Relaxed structures: Ta3SbO10

The amount of F in Ta3SbO10 was varied, by putting it in place of one O atom (site 10 of 10) in cells of 28 and 14 atoms. In each cell the atoms and the lattice relaxed.

F substituting for O (site 10 of 10) in Ta3SbO10 (Pmm2), 5% F, relaxed in PBEsol (VASP):
28
Lattice="-3.8678 -3.8826 -0.003 -3.8678 3.8826 0.003 -3.8678 0.0102 -13.1021" pbc="T T T"
O -7.736 0.186 -12.976
O -7.736 3.717 -12.973
O -7.736 -1.933 -11.197
Ta -7.736 -0.068 -11.162
Ta -3.868 0.085 -11.162
F -7.735 1.95 -10.887
O -9.669 0.008 -10.718
O -5.802 0.008 -10.718
O -7.735 -0.018 -8.987
O -3.868 0.032 -8.987
O -5.783 -1.935 -8.596
O -5.821 1.948 -8.593
Ta -9.669 0.007 -8.45
Ta -5.802 0.007 -8.45
O -9.669 0.005 -6.589
O -5.802 0.005 -6.589
O -5.862 -1.938 -4.706
O -5.741 1.945 -4.703
Ta -5.802 0.004 -4.638
Ta -1.934 0.004 -4.638
O -3.868 -0.07 -4.183
O -7.736 0.076 -4.183
O -5.802 0.002 -2.5
O -1.934 0.002 -2.5
O -3.868 1.943 -1.989
Sb -7.736 -0.003 -1.903
Sb -3.868 0.006 -1.903
O -3.868 -1.94 -1.646

F substituting for O (site 10 of 10) in Ta3SbO10 (Pmm2), 10% F, relaxed in PBEsol (VASP):
14
Lattice="-3.8778 0 0 0 -3.9048 -0.003 0 -0.0104 13.386" pbc="T T T"
O 0 0 0.263
Ta 0 -0.002 2.044
F 0 -1.954 2.22
O -1.939 -0.002 2.446
O 0 -0.003 4.23
O -1.939 -1.956 4.575
Ta -1.939 -0.004 4.787
O -1.939 -0.005 6.617
O -1.939 -1.959 8.479
Ta -1.939 -0.007 8.62
O 0 -0.007 9.089
O -1.939 -0.008 10.654
Sb 0 -0.009 11.361
O 0 -1.961 11.619
